Crystal record: V2FeNi5 (Cmmm)

V2FeNi5 was modelled from VPt3 (I4/mmm) by replacing 16.7% of the Pt by Fe in an ordered pattern, then replacing Pt by Ni.

We optimised the atoms and lattice with plane-wave PBEsol in VASP, keeping the symmetry. We then ran TM (VASP) on the result. For comparison we relaxed it with the machine-learned potential MACE-MPA-0.

Computing times, on virtual CPUs of a shared Intel Xeon server
Method | k-points | One run
PBEsol (VASP) | 9×9×7 | not given
r2SCAN (VASP) | 9×9×7 | not given
TM (VASP) | 9×9×7 | not given
MACE-MPA-0 | n/a | under 1 s on 1 CPU
PBEsol+DMFT (w2dynamics) | 8×8×8 | 11 min on 16 CPUs
One run is the wall time to compute the 8-atom cell from scratch, at fixed geometry with those k-points, plus any analysis of its bands, orbitals and charges, which differs between methods. DMFT's k-points and times are for primitive cells, which can have fewer atoms, and one run covers its bands and all the iterations of its loop.

TM is Tao and Mo's meta-GGA, which comes from an expansion of the density matrix. The density of states is a broadened average over interpolated bands, and can be 20% or more from the value at the Fermi level itself. Bulk V2FeNi5 was computed with parallel spins. At its relaxed geometry under PBEsol, one antiparallel start ends within 15 meV per magnetic atom, so the true order is left open.

The crystal is orthorhombic (Cmmm). Its primitive cell in extended XYZ format, in Å:
8
Lattice="-1.7349 1.7349 3.6075 1.7349 -1.7349 3.6075 3.4564 3.4564 0" pbc="T T T"
V 0 0 0
V 1.728 1.728 3.608
Fe 0 0 3.608
Ni 1.728 1.728 0
Ni -0.005 1.73 1.804
Ni 3.461 1.727 1.804
Ni 1.73 -0.005 1.804
Ni 1.727 3.461 1.804

Formation energy (eV/atom): PBEsol gives −0.220, MACE-MPA-0 gives −0.203
Spin moment per atom (μB): PBEsol gives 0.20, TM gives 0.23
Volume per atom (Å³): PBEsol gives 10.82, MACE-MPA-0 gives 11.32
Bulk modulus (GPa): MACE-MPA-0 gives 206
Density of states at E_F (states/eV per atom): PBEsol gives 0.88, TM gives 0.77

It has no band gap in PBEsol, and the states at the Fermi level are mainly Ni d, V d and Fe d. Dynamical mean-field theory (PBEsol+DMFT in w2dynamics; U = 6.6 eV and J = 0.82 eV on Fe d; U = 8.5 eV and J = 0.93 eV on Ni d; U = 4.9 eV and J = 0.64 eV on V d) describes the paramagnet at 600 K. Such results depend on U and J. The paramagnet is a metal whose quasiparticles are damped, so its mass enhancement is rough. It has a mass enhancement of 1.8 and unscreened d moments of up to 1.0 μB.

At 0 K, MACE-MPA-0 finds no imaginary vibration in a supercell of 64 atoms.